Relaxed structures: NiAuIn4

One point defect at a time was put into NiAuIn4: Ni vacancy; In vacancy; H interstitial. The perfect cell has 24 atoms. Its lattice was held, and the atoms relaxed.

A neutral Ni vacancy in NiAuIn4 (P4/mmm), 24-atom cell, relaxed in r2SCAN:
{"group": "I4/mmm", "cell": {"a": 8.901, "c": 13.006}, "sites": [["Au", "8f", 0.25, 0.25, 0.25], ["In", "16n", 0, 0.2492, 0.3848], ["In", "16n", 0, 0.2505, 0.1157], ["Ni", "2b", 0, 0, 0.5], ["Ni", "4c", 0, 0.5, 0]]}

A neutral Ni vacancy in NiAuIn4 (P4/mmm), 24-atom cell, relaxed in PBEsol:
{"group": "I4/mmm", "cell": {"a": 8.849, "c": 12.931}, "sites": [["Au", "8f", 0.25, 0.25, 0.25], ["In", "16n", 0, 0.2494, 0.3846], ["In", "16n", 0, 0.2497, 0.1155], ["Ni", "2b", 0, 0, 0.5], ["Ni", "4c", 0, 0.5, 0]]}

A neutral In vacancy in NiAuIn4 (P4/mmm), 24-atom cell, relaxed in r2SCAN:
23
Lattice="0 8.9007 0 -8.9007 0 0 4.4503 4.4503 6.5031" pbc="T T T"
In -4.45 2.225 1.475
In -6.743 4.401 1.494
In -2.158 4.401 1.494
In -4.45 6.676 1.499
In 0 6.676 1.548
In -6.743 8.95 1.494
In -2.158 8.95 1.494
Au -6.684 2.225 3.231
Au -2.216 2.225 3.231
Au -6.625 6.676 3.262
Au -2.276 6.676 3.262
In -4.45 11.126 4.945
In -2.206 4.454 4.981
In 2.206 4.454 4.981
In 0 6.676 4.975
In -2.206 8.897 4.981
In 2.206 8.897 4.981
In 0 11.126 4.984
In -4.45 6.676 5.361
Ni -4.45 9.029 6.44
Ni -4.45 13.223 6.44
Ni 0 4.457 6.497
Ni 0 8.894 6.497

A neutral In vacancy in NiAuIn4 (P4/mmm), 24-atom cell, relaxed in PBEsol:
23
Lattice="0 8.8492 0 -8.8492 0 0 4.4246 4.4246 6.4653" pbc="T T T"
In -4.425 2.212 1.475
In -6.71 4.373 1.487
In -2.14 4.373 1.487
In -4.425 6.637 1.492
In 0 6.637 1.538
In -6.71 8.9 1.487
In -2.14 8.9 1.487
Au -2.194 2.212 3.211
Au 2.194 2.212 3.211
Au -6.585 6.637 3.244
Au -2.264 6.637 3.244
In 0 6.637 4.947
In -4.425 11.062 4.904
In -2.194 4.426 4.951
In 2.194 4.426 4.951
In -2.194 8.848 4.951
In 2.194 8.848 4.951
In 0 11.062 4.954
In -4.425 6.637 5.322
Ni -4.425 8.977 6.401
Ni -4.425 13.146 6.401
Ni 0 4.431 6.463
Ni 0 8.842 6.463

A neutral H interstitial in NiAuIn4 (P4/mmm), 24-atom cell, relaxed in r2SCAN:
{"group": "I4mm", "cell": {"a": 8.901, "c": 13.006}, "sites": [["Au", "8c", 0.2465, 0.2465, 0.7549], ["H", "2a", 0, 0, 0.1305], ["In", "8d", 0, 0.2454, 0.6172], ["In", "8d", 0, 0.2467, 0.8927], ["In", "8d", 0, 0.2512, 0.3866], ["In", "8d", 0, 0.2622, 0.1244], ["Ni", "2a", 0, 0, 0.0158], ["Ni", "2a", 0, 0, 0.4994], ["Ni", "4b", 0, 0.5, 0.0028]]}

A neutral H interstitial in NiAuIn4 (P4/mmm), 24-atom cell, relaxed in PBEsol:
{"group": "I4mm", "cell": {"a": 8.849, "c": 12.931}, "sites": [["Au", "8c", 0.2464, 0.2464, 0.7549], ["H", "2a", 0, 0, 0.1322], ["In", "8d", 0, 0.2455, 0.6173], ["In", "8d", 0, 0.2467, 0.8925], ["In", "8d", 0, 0.2513, 0.3864], ["In", "8d", 0, 0.2619, 0.1243], ["Ni", "2a", 0, 0, 0.0156], ["Ni", "2a", 0, 0, 0.4993], ["Ni", "4b", 0, 0.5, 0.0028]]}
